Relaxed structures: WMo6CrN8

Biaxial strain was applied to WMo6CrN8 in the (001) plane. Positive strain is tensile. Indices refer to the conventional cell of the ordered crystal (Pm). The atoms and the rest of the lattice relaxed, so that the only stress is the imposed one.

WMo6CrN8 (Pm), -2% biaxial strain in the (001) plane, relaxed in LDA (VASP):
{"group": "Pm", "cell": {"a": 4.751, "b": 2.743, "c": 11.301, "beta": 90.01}, "sites": [["Cr", "1b", 0.4976, 0.5, 0.2508], ["Mo", "1a", 0, 0, 0.4972], ["Mo", "1a", 0.0004, 0, 0.0027], ["Mo", "1a", 0.001, 0, 0.7496], ["Mo", "1a", 0.9992, 0, 0.2504], ["Mo", "1b", 0.4997, 0.5, 0.4949], ["Mo", "1b", 0.5008, 0.5, 0.7491], ["N", "1a", 0.334, 0, 0.6271], ["N", "1a", 0.3357, 0, 0.8725], ["N", "1a", 0.6596, 0, 0.134], ["N", "1a", 0.6599, 0, 0.3664], ["N", "1b", 0.172, 0.5, 0.3675], ["N", "1b", 0.1734, 0.5, 0.1331], ["N", "1b", 0.8327, 0.5, 0.8724], ["N", "1b", 0.8342, 0.5, 0.6274], ["W", "1b", 0.4998, 0.5, 0.005]]}

WMo6CrN8 (Pm), -1% biaxial strain in the (001) plane, relaxed in LDA (VASP):
{"group": "Pm", "cell": {"a": 4.8, "b": 2.771, "c": 11.236, "beta": 90.02}, "sites": [["Cr", "1b", 0.4975, 0.5, 0.2509], ["Mo", "1a", 0.0004, 0, 0.0026], ["Mo", "1a", 0.0011, 0, 0.7496], ["Mo", "1a", 0.9992, 0, 0.2504], ["Mo", "1a", 0, 0, 0.4973], ["Mo", "1b", 0.4995, 0.5, 0.4948], ["Mo", "1b", 0.5009, 0.5, 0.749], ["N", "1a", 0.3341, 0, 0.6271], ["N", "1a", 0.3359, 0, 0.8725], ["N", "1a", 0.6597, 0, 0.1336], ["N", "1a", 0.66, 0, 0.3666], ["N", "1b", 0.1718, 0.5, 0.3676], ["N", "1b", 0.1735, 0.5, 0.133], ["N", "1b", 0.8326, 0.5, 0.8724], ["N", "1b", 0.8342, 0.5, 0.6273], ["W", "1b", 0.4997, 0.5, 0.0051]]}

WMo6CrN8 (Pm), +1% biaxial strain in the (001) plane, relaxed in LDA (VASP):
{"group": "Pm", "cell": {"a": 4.897, "b": 2.827, "c": 11.112, "beta": 90.03}, "sites": [["Cr", "1b", 0.4973, 0.5, 0.2511], ["Mo", "1a", 0.0003, 0, 0.4975], ["Mo", "1a", 0.001, 0, 0.0024], ["Mo", "1a", 0.0011, 0, 0.7497], ["Mo", "1a", 0.9989, 0, 0.2504], ["Mo", "1b", 0.499, 0.5, 0.4947], ["Mo", "1b", 0.5011, 0.5, 0.749], ["N", "1a", 0.3341, 0, 0.6271], ["N", "1a", 0.3364, 0, 0.8726], ["N", "1a", 0.6597, 0, 0.1328], ["N", "1a", 0.6601, 0, 0.3671], ["N", "1b", 0.1714, 0.5, 0.3678], ["N", "1b", 0.1739, 0.5, 0.1328], ["N", "1b", 0.8322, 0.5, 0.8726], ["N", "1b", 0.8342, 0.5, 0.6272], ["W", "1b", 0.4993, 0.5, 0.0053]]}

WMo6CrN8 (Pm), +2% biaxial strain in the (001) plane, relaxed in LDA (VASP):
{"group": "Pm", "cell": {"a": 4.945, "b": 2.855, "c": 11.052, "beta": 90.05}, "sites": [["Cr", "1b", 0.4971, 0.5, 0.2512], ["Mo", "1a", 0.0004, 0, 0.4976], ["Mo", "1a", 0.0011, 0, 0.7497], ["Mo", "1a", 0.0017, 0, 0.0023], ["Mo", "1a", 0.9986, 0, 0.2504], ["Mo", "1b", 0.4987, 0.5, 0.4946], ["Mo", "1b", 0.5013, 0.5, 0.7489], ["N", "1a", 0.3341, 0, 0.6271], ["N", "1a", 0.3368, 0, 0.8727], ["N", "1a", 0.6598, 0, 0.1322], ["N", "1a", 0.6601, 0, 0.3673], ["N", "1b", 0.1711, 0.5, 0.368], ["N", "1b", 0.1742, 0.5, 0.1327], ["N", "1b", 0.8321, 0.5, 0.8727], ["N", "1b", 0.8341, 0.5, 0.6271], ["W", "1b", 0.4989, 0.5, 0.0054]]}

WMo6CrN8 (Pm), +2% biaxial strain in the (001) plane, other dimensions held, relaxed in LDA (VASP):
{"group": "Pm", "cell": {"a": 4.945, "b": 2.855, "c": 11.173, "beta": 90.03}, "sites": [["Cr", "1b", 0.4972, 0.5, 0.2511], ["Mo", "1a", 0.0004, 0, 0.4976], ["Mo", "1a", 0.0012, 0, 0.7497], ["Mo", "1a", 0.0014, 0, 0.0023], ["Mo", "1a", 0.9989, 0, 0.2504], ["Mo", "1b", 0.4987, 0.5, 0.4945], ["Mo", "1b", 0.5012, 0.5, 0.749], ["N", "1a", 0.334, 0, 0.6275], ["N", "1a", 0.3367, 0, 0.8724], ["N", "1a", 0.6601, 0, 0.1321], ["N", "1a", 0.6605, 0, 0.3675], ["N", "1b", 0.171, 0.5, 0.3678], ["N", "1b", 0.1739, 0.5, 0.1328], ["N", "1b", 0.8321, 0.5, 0.8725], ["N", "1b", 0.8342, 0.5, 0.6275], ["W", "1b", 0.4988, 0.5, 0.0055]]}
